Hf2WTiO8 (Pm)

The starting structure is that of TiO2 (P4_2/mnm), with 1/2 of the Ti replaced by Hf and 1/4 of the Ti replaced by W in one ordered arrangement.

VASP relaxed the cell in PBEsol, with PBE PAW potentials (O, Ti_sv, Hf_pv, W_sv), a 520 eV cutoff, Gaussian smearing of 0.1 eV. That geometry also served for r2SCAN (VASP). A copy was also relaxed with the machine-learned potential PET-OMat-S.

Computing times, on virtual CPUs of a shared server
Method | k-points | One run
PBEsol (VASP) | 6×10×3 | 3.2 min on 6 CPUs
r2SCAN (VASP) | 6×10×3 | 9 min on 8 CPUs
PET-OMat-S | n/a | under 1 s on 1 CPU
One run is the wall time to compute the 12-atom cell from scratch, at fixed geometry with those k-points, plus any analysis of its bands, orbitals and charges, which differs between methods.

PBEsol often misses the gap of magnetic compounds like this one. The density of states is a broadened average over interpolated bands, and can be 20% or more from the value at the Fermi level itself. The spins were started parallel, and another order may lie lower.

data_Hf2WTiO8
_symmetry_space_group_name_H-M 'Pm'
_symmetry_Int_Tables_number 6
_cell_length_a 4.771
_cell_length_b 3.071
_cell_length_c 9.517
_cell_angle_alpha 90
_cell_angle_beta 90.51
_cell_angle_gamma 90
loop_
_atom_site_label
_atom_site_fract_x
_atom_site_fract_y
_atom_site_fract_z
O1 0.7018 0.5 0.6436
O2 0.8073 0 0.9026
O3 0.1873 0 0.5909
O4 0.3067 0.5 0.847
O5 0.6841 0.5 0.1513
O6 0.7973 0 0.3987
O7 0.2048 0 0.1092
O8 0.288 0.5 0.3496
Ti1 0.0053 0.5 0.5017
Hf1 0.5035 0 0.7426
Hf2 0.0071 0.5 0.0018
W1 0.507 0 0.261

At 0 K, PET-OMat-S finds it unstable, with imaginary vibration at the zone centre (down to 286i cm⁻¹).

Property | Method and value
Formation energy (eV/atom) | PBEsol gives −3.015
Spin moment per atom (μB) | PBEsol gives 0.06, r2SCAN gives 0.12
Volume per atom (Å³) | PBEsol gives 11.62, PET-OMat-S gives 12.13
Density of states within 0.4 eV of E_F (states/eV per atom) | PBEsol gives 0.35, r2SCAN gives 0.29

It has no band gap in PBEsol, and the states at the Fermi level are mainly W d and Ti d.